Relaxed structures: Mo4S5SeTe2

One point defect at a time was put into Mo4S5SeTe2: Mo vacancy (site 4 of 4); Mo-on-Te antisite (site 1 of 2); Te interstitial. The perfect cell has 36 atoms. Its lattice was held, and the atoms relaxed.

A neutral Mo vacancy (site 4 of 4) in Mo4S5SeTe2 (P3m1), 36-atom cell, spin-polarized, relaxed in rev-vdW-DF2 (VASP):
{"group": "P31m", "cell": {"a": 5.669, "c": 25.668}, "sites": [["Mo", "1a", 0, 0, 0.6416], ["Mo", "2b", "1/3", "2/3", 0.1051], ["Mo", "2b", "1/3", "2/3", 0.6416], ["Mo", "3c", 0, 0.3333, 0.3827], ["Mo", "3c", 0, 0.3336, 0.8762], ["S", "1a", 0, 0, 0.4412], ["S", "1a", 0, 0, 0.8165], ["S", "1a", 0, 0, 0.9359], ["S", "2b", "1/3", "2/3", 0.4412], ["S", "2b", "1/3", "2/3", 0.8164], ["S", "2b", "1/3", "2/3", 0.9361], ["S", "3c", 0, 0.3333, 0.6997], ["S", "3c", 0, 0.3406, 0.0512], ["Se", "3c", 0, 0.3448, 0.1753], ["Te", "1a", 0, 0, 0.3064], ["Te", "2b", "1/3", "2/3", 0.3066], ["Te", "3c", 0, 0.3333, 0.5655]]}

A neutral Mo-on-Te antisite (site 1 of 2) in Mo4S5SeTe2 (P3m1), 36-atom cell, relaxed in rev-vdW-DF2 (VASP):
36
Lattice="4.9091 -2.8343 0 -4.9091 -2.8343 0 0 0 -25.6679" pbc="T T T"
S -1.571 -4.682 -23.96
S 1.702 -4.682 -23.96
S 0.066 -1.847 -23.96
Mo 0.067 -5.626 -22.424
Mo -1.569 -2.792 -22.425
Mo 1.703 -2.791 -22.425
S -1.569 -4.68 -20.886
S 1.706 -4.679 -20.888
S 0.068 -1.846 -20.887
S 0.204 -5.547 -17.878
S -1.404 -2.764 -17.776
S 1.811 -2.663 -17.777
Mo 1.796 -4.628 -16.391
Mo -1.356 -4.697 -16.283
Mo 0.161 -1.656 -16.283
Te -1.389 -2.823 -14.286
Te 1.767 -2.62 -14.286
Mo 0.708 -5.254 -14.223
S 1.371 -4.861 -11.509
S -0.21 -1.981 -11.397
S 3.073 -2.001 -11.395
Mo 1.416 -2.969 -9.94
Mo -1.876 -2.932 -9.939
Mo 4.702 -2.938 -9.91
Te 1.418 -4.833 -7.956
Te -0.22 -2.009 -7.971
Te 3.044 -1.995 -7.972
Se -1.778 -2.904 -4.609
Se 1.494 -2.903 -4.609
Se 4.767 -2.904 -4.61
Mo 1.495 -4.792 -2.908
Mo -0.141 -1.958 -2.908
Mo 3.132 -1.958 -2.908
S -1.776 -2.902 -1.385
S 1.497 -2.902 -1.385
S 4.77 -2.902 -1.384

A neutral Te interstitial in Mo4S5SeTe2 (P3m1), 36-atom cell, relaxed in rev-vdW-DF2 (VASP):
37
Lattice="4.9091 -2.8343 0 -4.9091 -2.8343 0 0 0 -25.6679" pbc="T T T"
S -0.392 -4.003 -23.695
S -2.026 -1.172 -23.695
S 1.249 -1.169 -23.694
Mo 1.243 -4.95 -22.182
Mo -0.392 -2.116 -22.182
Mo 2.88 -2.117 -22.182
S -0.396 -4.007 -20.664
S -2.032 -1.174 -20.664
S 1.241 -1.173 -20.664
S -2.081 -3.091 -18.219
S 1.194 -3.091 -18.219
S 4.466 -3.089 -18.219
Mo -3.719 -2.147 -16.743
Mo -0.446 -2.147 -16.748
Mo 2.826 -2.147 -16.743
Te -2.081 -3.091 -14.811
Te 1.183 -3.092 -14.812
Te -0.45 -0.264 -14.812
S -3.792 -2.195 -12.013
S 2.748 -2.187 -12.013
S -0.522 -2.191 -11.9
Mo -2.249 -3.188 -10.472
Mo 1.204 -3.195 -10.491
Mo 4.38 -3.028 -10.491
Te -0.501 -2.179 -8.751
Te 1.105 -5.029 -8.471
Te 2.743 -2.197 -8.471
Te -1.154 -2.556 -6.096
Se 1.315 -3.022 -3.726
Se 4.586 -3.018 -3.726
Se -1.979 -3.032 -3.586
Mo 1.264 -4.882 -1.994
Mo -0.284 -2.053 -2.002
Mo 2.949 -2.133 -1.994
S -1.967 -3.025 -0.531
S 1.306 -3.024 -0.48
S -0.329 -0.191 -0.48
